Relaxed structures: In5AlN2As4

In In5AlN2As4, one As atom in 12 (site 1 of 4) was replaced by Si or Sn. All runs used one cell of 36 atoms, in which the atoms and the lattice relaxed.

In5AlN2As4 (P3m1), relaxed in r2SCAN+rVV10:
{"group": "P3m1", "cell": {"a": 3.981, "c": 19.723}, "sites": [["Al", "1a", 0, 0, 0.3862], ["As", "1a", 0, 0, 0.0158], ["As", "1b", "1/3", "2/3", 0.6415], ["As", "1c", "2/3", "1/3", 0.3431], ["As", "1c", "2/3", "1/3", 0.8285], ["In", "1a", 0, 0, 0.8847], ["In", "1b", "1/3", "2/3", 0.0728], ["In", "1b", "1/3", "2/3", 0.5084], ["In", "1c", "2/3", "1/3", 0.2099], ["In", "1c", "2/3", "1/3", 0.6967], ["N", "1a", 0, 0, 0.4808], ["N", "1b", "1/3", "2/3", 0.1816]]}

In5AlN2As4 (P3m1), relaxed in HSE06:
{"group": "P3m1", "cell": {"a": 3.996, "c": 19.757}, "sites": [["Al", "1a", 0, 0, 0.6134], ["As", "1a", 0, 0, 0.9842], ["As", "1b", "1/3", "2/3", 0.1713], ["As", "1b", "1/3", "2/3", 0.6568], ["As", "1c", "2/3", "1/3", 0.3582], ["In", "1a", 0, 0, 0.1156], ["In", "1b", "1/3", "2/3", 0.3035], ["In", "1b", "1/3", "2/3", 0.7901], ["In", "1c", "2/3", "1/3", 0.4914], ["In", "1c", "2/3", "1/3", 0.9276], ["N", "1a", 0, 0, 0.519], ["N", "1c", "2/3", "1/3", 0.819]]}

Si substituting for As (site 1 of 4) in In5AlN2As4 (P3m1), 1 in 12, relaxed in r2SCAN:
{"group": "P31m", "cell": {"a": 6.89, "c": 19.881}, "sites": [["Al", "1a", 0, 0, 0.3863], ["Al", "2b", "1/3", "2/3", 0.3862], ["As", "2b", "1/3", "2/3", 0.0156], ["As", "3c", 0, 0.333, 0.6409], ["As", "3c", 0, 0.6668, 0.3432], ["As", "3c", 0, 0.6692, 0.8278], ["In", "1a", 0, 0, 0.8874], ["In", "2b", "1/3", "2/3", 0.8843], ["In", "3c", 0, 0.3239, 0.0735], ["In", "3c", 0, 0.3333, 0.5082], ["In", "3c", 0, 0.6657, 0.2105], ["In", "3c", 0, 0.6662, 0.6969], ["N", "1a", 0, 0, 0.4804], ["N", "2b", "1/3", "2/3", 0.4803], ["N", "3c", 0, 0.3355, 0.1818], ["Si", "1a", 0, 0, 0.0146]]}

Si substituting for As (site 1 of 4) in In5AlN2As4 (P3m1), 1 in 12, relaxed in PBEsol:
{"group": "P31m", "cell": {"a": 6.856, "c": 19.867}, "sites": [["Al", "1a", 0, 0, 0.3864], ["Al", "2b", "1/3", "2/3", 0.3863], ["As", "2b", "1/3", "2/3", 0.0157], ["As", "3c", 0, 0.3329, 0.6404], ["As", "3c", 0, 0.6669, 0.3428], ["As", "3c", 0, 0.6692, 0.8277], ["In", "1a", 0, 0, 0.8876], ["In", "2b", "1/3", "2/3", 0.8848], ["In", "3c", 0, 0.3236, 0.0741], ["In", "3c", 0, 0.3334, 0.5076], ["In", "3c", 0, 0.666, 0.2102], ["In", "3c", 0, 0.6661, 0.6971], ["N", "1a", 0, 0, 0.4808], ["N", "2b", "1/3", "2/3", 0.4808], ["N", "3c", 0, 0.3353, 0.1821], ["Si", "1a", 0, 0, 0.0144]]}

Si substituting for As (site 1 of 4) in In5AlN2As4 (P3m1), 1 in 12, relaxed in r2SCAN+rVV10:
{"group": "P31m", "cell": {"a": 6.857, "c": 19.833}, "sites": [["Al", "1a", 0, 0, 0.3862], ["Al", "2b", "1/3", "2/3", 0.3862], ["As", "2b", "1/3", "2/3", 0.0157], ["As", "3c", 0, 0.333, 0.6405], ["As", "3c", 0, 0.6669, 0.3429], ["As", "3c", 0, 0.669, 0.8277], ["In", "1a", 0, 0, 0.8874], ["In", "2b", "1/3", "2/3", 0.8846], ["In", "3c", 0, 0.3237, 0.0738], ["In", "3c", 0, 0.3333, 0.508], ["In", "3c", 0, 0.6659, 0.2104], ["In", "3c", 0, 0.6661, 0.697], ["N", "1a", 0, 0, 0.4805], ["N", "2b", "1/3", "2/3", 0.4805], ["N", "3c", 0, 0.3354, 0.1821], ["Si", "1a", 0, 0, 0.0145]]}

Si substituting for As (site 1 of 4) in In5AlN2As4 (P3m1), 1 in 12, relaxed in HSE06:
{"group": "P31m", "cell": {"a": 6.882, "c": 19.864}, "sites": [["Al", "1a", 0, 0, 0.3867], ["Al", "2b", "1/3", "2/3", 0.3867], ["As", "2b", "1/3", "2/3", 0.0155], ["As", "3c", 0, 0.333, 0.6409], ["As", "3c", 0, 0.6668, 0.3431], ["As", "3c", 0, 0.669, 0.8277], ["In", "1a", 0, 0, 0.8869], ["In", "2b", "1/3", "2/3", 0.884], ["In", "3c", 0, 0.3241, 0.0735], ["In", "3c", 0, 0.3333, 0.5085], ["In", "3c", 0, 0.6655, 0.2105], ["In", "3c", 0, 0.6662, 0.6967], ["N", "1a", 0, 0, 0.4807], ["N", "2b", "1/3", "2/3", 0.4807], ["N", "3c", 0, 0.3354, 0.1816], ["Si", "1a", 0, 0, 0.0143]]}

Sn substituting for As (site 1 of 4) in In5AlN2As4 (P3m1), 1 in 12, relaxed in r2SCAN:
{"group": "P31m", "cell": {"a": 6.919, "c": 20.038}, "sites": [["Al", "1a", 0, 0, 0.3876], ["Al", "2b", "1/3", "2/3", 0.3876], ["As", "2b", "1/3", "2/3", 0.0162], ["As", "3c", 0, 0.3301, 0.6399], ["As", "3c", 0, 0.6574, 0.8246], ["As", "3c", 0, 0.667, 0.3451], ["In", "1a", 0, 0, 0.8706], ["In", "2b", "1/3", "2/3", 0.8841], ["In", "3c", 0, 0.3329, 0.5085], ["In", "3c", 0, 0.3347, 0.0782], ["In", "3c", 0, 0.6623, 0.6941], ["In", "3c", 0, 0.6664, 0.2136], ["N", "1a", 0, 0, 0.4807], ["N", "2b", "1/3", "2/3", 0.4808], ["N", "3c", 0, 0.3373, 0.185], ["Sn", "1a", 0, 0, 0.0063]]}

Sn substituting for As (site 1 of 4) in In5AlN2As4 (P3m1), 1 in 12, relaxed in PBEsol:
{"group": "P31m", "cell": {"a": 6.878, "c": 20.05}, "sites": [["Al", "1a", 0, 0, 0.3877], ["Al", "2b", "1/3", "2/3", 0.3879], ["As", "2b", "1/3", "2/3", 0.0167], ["As", "3c", 0, 0.329, 0.6393], ["As", "3c", 0, 0.6548, 0.8243], ["As", "3c", 0, 0.6669, 0.3448], ["In", "1a", 0, 0, 0.8688], ["In", "2b", "1/3", "2/3", 0.8854], ["In", "3c", 0, 0.3321, 0.0792], ["In", "3c", 0, 0.3328, 0.5076], ["In", "3c", 0, 0.6611, 0.6943], ["In", "3c", 0, 0.6668, 0.2136], ["N", "1a", 0, 0, 0.4811], ["N", "2b", "1/3", "2/3", 0.4814], ["N", "3c", 0, 0.3363, 0.1854], ["Sn", "1a", 0, 0, 0.0043]]}

Sn substituting for As (site 1 of 4) in In5AlN2As4 (P3m1), 1 in 12, relaxed in r2SCAN+rVV10:
{"group": "P31m", "cell": {"a": 6.885, "c": 19.986}, "sites": [["Al", "1a", 0, 0, 0.3875], ["Al", "2b", "1/3", "2/3", 0.3876], ["As", "2b", "1/3", "2/3", 0.0165], ["As", "3c", 0, 0.3296, 0.6396], ["As", "3c", 0, 0.6563, 0.8245], ["As", "3c", 0, 0.667, 0.3448], ["In", "1a", 0, 0, 0.87], ["In", "2b", "1/3", "2/3", 0.8849], ["In", "3c", 0, 0.3329, 0.5084], ["In", "3c", 0, 0.3333, 0.0784], ["In", "3c", 0, 0.6618, 0.6943], ["In", "3c", 0, 0.6667, 0.2135], ["N", "1a", 0, 0, 0.4808], ["N", "2b", "1/3", "2/3", 0.481], ["N", "3c", 0, 0.337, 0.1853], ["Sn", "1a", 0, 0, 0.0056]]}

Sn substituting for As (site 1 of 4) in In5AlN2As4 (P3m1), 1 in 12, relaxed in HSE06:
{"group": "P31m", "cell": {"a": 6.911, "c": 20.026}, "sites": [["Al", "1a", 0, 0, 0.3881], ["Al", "2b", "1/3", "2/3", 0.3881], ["As", "2b", "1/3", "2/3", 0.0162], ["As", "3c", 0, 0.3299, 0.6399], ["As", "3c", 0, 0.6571, 0.8245], ["As", "3c", 0, 0.667, 0.345], ["In", "1a", 0, 0, 0.8698], ["In", "2b", "1/3", "2/3", 0.8838], ["In", "3c", 0, 0.3329, 0.5088], ["In", "3c", 0, 0.3343, 0.0783], ["In", "3c", 0, 0.662, 0.6939], ["In", "3c", 0, 0.6661, 0.2137], ["N", "1a", 0, 0, 0.481], ["N", "2b", "1/3", "2/3", 0.4812], ["N", "3c", 0, 0.3372, 0.1848], ["Sn", "1a", 0, 0, 0.0057]]}
